Relaxed structures: TiMoN2

In TiMoN2, one Mo atom in 8 (site 2 of 2) was replaced by V or In. All runs used one cell of 32 atoms, in which the atoms and the lattice relaxed.

V substituting for Mo (site 2 of 2) in TiMoN2 (P3m1), 1 in 8, relaxed in r2SCAN (VASP):
{"group": "P3m1", "cell": {"a": 5.736, "c": 11.012}, "sites": [["Mo", "1a", 0, 0, 0.2494], ["Mo", "3d", 0.5005, 0.0011, 0.2477], ["Mo", "3d", 0.5033, 0.0065, 0.5042], ["N", "1b", "1/3", "2/3", 0.1218], ["N", "1b", "1/3", "2/3", 0.3697], ["N", "1c", "2/3", "1/3", 0.6312], ["N", "1c", "2/3", "1/3", 0.8782], ["N", "3d", 0.1648, 0.3296, 0.6266], ["N", "3d", 0.1665, 0.333, 0.8777], ["N", "3d", 0.3285, 0.1643, 0.3718], ["N", "3d", 0.3335, 0.1668, 0.1224], ["Ti", "1a", 0, 0, 0.7506], ["Ti", "1a", 0, 0, 0.9962], ["Ti", "3d", 0.0017, 0.5008, 0.7527], ["Ti", "3d", 0.5, 0.0001, 0.996], ["V", "1a", 0, 0, 0.5052]]}

V substituting for Mo (site 2 of 2) in TiMoN2 (P3m1), 1 in 8, relaxed in PBEsol (VASP):
{"group": "P3m1", "cell": {"a": 5.682, "c": 10.971}, "sites": [["Mo", "1a", 0, 0, 0.2494], ["Mo", "3d", 0.5006, 0.0012, 0.248], ["Mo", "3d", 0.5008, 0.0015, 0.5041], ["N", "1b", "1/3", "2/3", 0.1233], ["N", "1b", "1/3", "2/3", 0.3698], ["N", "1c", "2/3", "1/3", 0.6294], ["N", "1c", "2/3", "1/3", 0.8766], ["N", "3d", 0.1647, 0.3295, 0.6267], ["N", "3d", 0.1666, 0.3331, 0.8763], ["N", "3d", 0.3291, 0.1645, 0.3724], ["N", "3d", 0.3334, 0.1667, 0.1237], ["Ti", "1a", 0, 0, 0.7508], ["Ti", "1a", 0, 0, 0.9961], ["Ti", "3d", 0.0001, 0.5001, 0.996], ["Ti", "3d", 0.0008, 0.5004, 0.7527], ["V", "1a", 0, 0, 0.5049]]}

In substituting for Mo (site 2 of 2) in TiMoN2 (P3m1), 1 in 8, relaxed in r2SCAN (VASP):
{"group": "P3m1", "cell": {"a": 5.782, "c": 11.153}, "sites": [["In", "1a", 0, 0, 0.512], ["Mo", "1a", 0, 0, 0.2436], ["Mo", "3d", 0.019, 0.5095, 0.5048], ["Mo", "3d", 0.5019, 0.0038, 0.2434], ["N", "1b", "1/3", "2/3", 0.1224], ["N", "1b", "1/3", "2/3", 0.3638], ["N", "1c", "2/3", "1/3", 0.6243], ["N", "1c", "2/3", "1/3", 0.8797], ["N", "3d", 0.1661, 0.3323, 0.88], ["N", "3d", 0.1765, 0.3529, 0.6407], ["N", "3d", 0.334, 0.167, 0.1206], ["N", "3d", 0.3413, 0.1706, 0.3611], ["Ti", "1a", 0, 0, 0.7619], ["Ti", "1a", 0, 0, 0.997], ["Ti", "3d", 0.0006, 0.5003, 0.995], ["Ti", "3d", 0.5024, 0.0048, 0.7529]]}

In substituting for Mo (site 2 of 2) in TiMoN2 (P3m1), 1 in 8, relaxed in PBEsol (VASP):
{"group": "P3m1", "cell": {"a": 5.728, "c": 11.103}, "sites": [["In", "1a", 0, 0, 0.512], ["Mo", "1a", 0, 0, 0.2442], ["Mo", "3d", 0.0101, 0.505, 0.5045], ["Mo", "3d", 0.5015, 0.0029, 0.2438], ["N", "1b", "1/3", "2/3", 0.1237], ["N", "1b", "1/3", "2/3", 0.3659], ["N", "1c", "2/3", "1/3", 0.6263], ["N", "1c", "2/3", "1/3", 0.8787], ["N", "3d", 0.1662, 0.3324, 0.8783], ["N", "3d", 0.177, 0.354, 0.6391], ["N", "3d", 0.3339, 0.167, 0.1218], ["N", "3d", 0.3421, 0.1711, 0.3615], ["Ti", "1a", 0, 0, 0.7609], ["Ti", "1a", 0, 0, 0.9969], ["Ti", "3d", 0.0002, 0.5001, 0.9951], ["Ti", "3d", 0.5009, 0.0019, 0.753]]}
